SrPt4Sb4P2 (Cc)

This crystal was built from SrPt4As6 (C2/c) by replacing As by Sb, then replacing 33.3% of the Sb by P in an ordered pattern.

We optimised the atoms and lattice with plane-wave r2SCAN in VASP, keeping the symmetry. We then ran the hybrid HSE06 (VASP) on the result. For comparison we relaxed it with PBEsol (VASP).

Computing times, on virtual CPUs of a shared Intel Xeon server
Method | k-points | One run
r2SCAN (VASP) | 3×3×2 | 6 min on 2 CPUs
PBEsol (VASP) | 3×3×2 | 5.8 min on 1 CPU
TPSS (VASP) | 3×3×2 | 12 min on 2 CPUs
TASK (VASP) | 3×3×2 | 6.1 min on 2 CPUs
SCAN0 (VASP) | 2×2×1 | 6.6 min on 6 CPUs
HSE06 (VASP) | 2×2×1 | 7.6 min on 6 CPUs
One run is the wall time to compute the 22-atom cell from scratch, at fixed geometry with those k-points, plus any analysis of its bands, orbitals and charges, which differs between methods.

Spin-orbit coupling is left out of the properties listed below, though the crystal holds Pt and Sb. The formation energy's elemental references include orthorhombic P.

Monoclinic, Cc (No. 9), with a = 9.086 Å, b = 8.510 Å, c = 12.528 Å, β = 91.5°
Sb 4a (0.115, 0.522, 0.1897), 4a (0.129, 0.243, 0.9508), 4a (0.246, 0.374, 0.4306), 4a (0.251, 0.116, 0.5624)
P 4a (0.384, 0.015, 0.3087), 4a (0.371, 0.253, 0.0557)
Sr 4a (0.004, 0.089, 0.2584)
Pt 4a (0.488, 0.488, 0.0067), 4a (0.490, 0.013, 0.9918), 4a (0.229, 0.201, 0.7582), 4a (0.294, 0.271, 0.2371)

Band gap (eV): r2SCAN gives 0.22, HSE06 gives 0.39, PBEsol gives 0.06
Formation energy (eV/atom): r2SCAN gives −0.726, PBEsol gives −0.646
Volume per atom (Å³): r2SCAN gives 22.01, PBEsol gives 21.60

SCAN0 typically makes a semiconductor's gap 0.7 eV too wide. The hybrid SCAN0 in the program VASP disagrees on the band gap, giving 1.30 eV.

At 0 K, the machine-learned potential PET-OMat-S finds no imaginary vibration at the zone centre. Its r2SCAN energy of mixing from SrPt4Sb6 and SrPt4P6 in the C2/c structure is +50 meV/atom.